Relaxed structures: NaO4I

Films of NaO4I with (001) faces were cut to different thicknesses. Each has the bulk's composition, and bare surfaces. The in-plane lattice was held at the bulk's, and all atoms relaxed.

NaO4I (I41/a), relaxed in r2SCAN (VASP):
{"group": "I4_1/a", "origin": 2, "cell": {"a": 5.302, "c": 11.762}, "sites": [["I", "4a", 0, 0.25, 0.125], ["Na", "4b", 0, 0.25, 0.625], ["O", "16f", 0.1535, 0.4866, 0.2069]]}

The (001) surface of NaO4I (I41/a), 5.9 Å film, relaxed in r2SCAN (VASP):
12
Lattice="5.3021 0 0 0 5.3021 0 0 0 17.8794" pbc="T T F"
O 1.187 1.766 6.466
O 4.115 3.536 6.466
I 0 2.651 7.433
Na 2.651 0 7.637
O 4.428 1.412 8.384
O 0.874 3.89 8.384
O 1.777 1.412 9.495
O 3.525 3.89 9.495
Na 0 0 10.242
I 2.651 2.651 10.446
O 3.838 1.766 11.414
O 1.464 3.536 11.414

The (001) surface of NaO4I (I41/a), 5.9 Å film, relaxed in PBEsol (Quantum ESPRESSO):
12
Lattice="5.3556 0 0 0 5.3556 0 0 0 17.8794" pbc="T T F"
O 1.18 1.783 6.473
O 4.176 3.572 6.473
I 0 2.678 7.468
Na 2.678 0 7.601
O 4.456 1.429 8.418
O 0.9 3.927 8.418
O 1.778 1.429 9.461
O 3.578 3.927 9.461
Na 0 0 10.278
I 2.678 2.678 10.411
O 3.858 1.783 11.406
O 1.498 3.572 11.406

The (001) surface of NaO4I (I41/a), 8.8 Å film, relaxed in r2SCAN (VASP):
18
Lattice="5.3021 0 0 0 5.3021 0 0 0 20.8106" pbc="T T F"
O 1.188 1.766 6.443
O 4.115 3.536 6.443
I 0 2.651 7.412
Na 2.651 0 7.615
O 4.436 1.42 8.379
O 0.866 3.883 8.379
O 1.82 1.392 9.461
O 3.482 3.91 9.461
Na 0 0 10.405
I 2.651 2.651 10.405
O 3.91 1.82 11.349
O 1.392 3.482 11.349
O 1.42 0.866 12.431
O 3.883 4.436 12.431
Na 0 2.651 13.196
I 2.651 0 13.398
O 3.536 1.188 14.367
O 1.766 4.115 14.367

The (001) surface of NaO4I (I41/a), 8.8 Å film, relaxed in PBEsol (Quantum ESPRESSO):
18
Lattice="5.3556 0 0 0 5.3556 0 0 0 20.8106" pbc="T T F"
O 1.187 1.79 6.453
O 4.168 3.566 6.453
I 0 2.678 7.447
Na 2.678 0 7.587
O 4.474 1.431 8.413
O 0.881 3.925 8.413
O 1.829 1.418 9.445
O 3.527 3.937 9.445
Na 0 0 10.405
I 2.678 2.678 10.405
O 3.937 1.829 11.365
O 1.418 3.527 11.365
O 1.431 0.881 12.397
O 3.925 4.474 12.397
Na 0 2.678 13.224
I 2.678 0 13.364
O 3.566 1.187 14.358
O 1.79 4.168 14.358

The (001) surface of NaO4I (I41/a), 11.7 Å film, relaxed in r2SCAN (VASP):
24
Lattice="5.3021 0 0 0 5.3021 0 0 0 23.7418" pbc="T T F"
O 1.186 1.768 6.429
O 4.116 3.535 6.429
I 0 2.651 7.4
Na 2.651 0 7.585
O 4.436 1.419 8.366
O 0.866 3.883 8.366
O 1.822 1.39 9.439
O 3.48 3.912 9.439
Na 0 0 10.393
I 2.651 2.651 10.383
O 3.904 1.834 11.345
O 1.398 3.468 11.345
O 1.398 0.817 12.397
O 3.904 4.485 12.397
Na 0 2.651 13.349
I 2.651 0 13.359
O 3.48 1.261 14.303
O 1.822 4.041 14.303
O 0.866 1.232 15.376
O 4.436 4.07 15.376
Na 2.651 2.651 16.157
I 0 0 16.341
O 4.116 0.884 17.313
O 1.186 4.419 17.313

The (001) surface of NaO4I (I41/a), 11.7 Å film, relaxed in PBEsol (Quantum ESPRESSO):
24
Lattice="5.3556 0 0 0 5.3556 0 0 0 23.7418" pbc="T T F"
O 1.183 1.787 6.443
O 4.172 3.568 6.443
I 0 2.678 7.438
Na 2.678 0 7.573
O 4.472 1.434 8.406
O 0.884 3.922 8.406
O 1.832 1.413 9.43
O 3.524 3.943 9.43
Na 0 0 10.402
I 2.678 2.678 10.387
O 3.935 1.849 11.363
O 1.421 3.507 11.363
O 1.421 0.829 12.378
O 3.935 4.526 12.378
Na 0 2.678 13.34
I 2.678 0 13.355
O 3.524 1.265 14.311
O 1.832 4.09 14.311
O 0.884 1.244 15.336
O 4.472 4.112 15.336
Na 2.678 2.678 16.169
I 0 0 16.304
O 4.172 0.89 17.299
O 1.183 4.465 17.299

The (001) surface of NaO4I (I41/a), 14.7 Å film, relaxed in r2SCAN (VASP):
30
Lattice="5.3021 0 0 0 5.3021 0 0 0 26.6729" pbc="T T F"
O 1.186 1.766 6.418
O 4.116 3.536 6.418
I 0 2.651 7.389
Na 2.651 0 7.583
O 4.436 1.42 8.356
O 0.866 3.882 8.356
O 1.822 1.39 9.428
O 3.48 3.912 9.428
Na 0 0 10.384
I 2.651 2.651 10.371
O 3.903 1.834 11.335
O 1.399 3.468 11.335
O 1.395 0.814 12.375
O 3.907 4.488 12.375
I 2.651 0 13.336
Na 0 2.651 13.336
O 3.465 1.256 14.298
O 1.837 4.046 14.298
O 0.817 1.252 15.338
O 4.485 4.05 15.338
I 0 0 16.301
Na 2.651 2.651 16.289
O 4.041 0.829 17.245
O 1.261 4.473 17.245
O 1.231 1.785 18.317
O 4.071 3.517 18.317
Na 2.651 0 19.089
I 0 2.651 19.284
O 4.417 1.465 20.255
O 0.885 3.837 20.255

The (001) surface of NaO4I (I41/a), 14.7 Å film, relaxed in PBEsol (Quantum ESPRESSO):
30
Lattice="5.3556 0 0 0 5.3556 0 0 0 26.6729" pbc="T T F"
O 1.185 1.789 6.438
O 4.171 3.567 6.438
I 0 2.678 7.433
Na 2.678 0 7.571
O 4.473 1.433 8.401
O 0.883 3.923 8.401
O 1.831 1.414 9.422
O 3.524 3.942 9.422
Na 0 0 10.393
I 2.678 2.678 10.379
O 3.933 1.847 11.358
O 1.423 3.509 11.358
O 1.414 0.826 12.363
O 3.941 4.53 12.363
I 2.678 0 13.336
Na 0 2.678 13.336
O 3.503 1.263 14.31
O 1.852 4.092 14.31
O 0.831 1.255 15.315
O 4.525 4.1 15.315
I 0 0 16.293
Na 2.678 2.678 16.28
O 4.091 0.847 17.251
O 1.264 4.509 17.251
O 1.245 1.795 18.272
O 4.111 3.561 18.272
Na 2.678 0 19.101
I 0 2.678 19.239
O 4.467 1.493 20.235
O 0.889 3.863 20.235
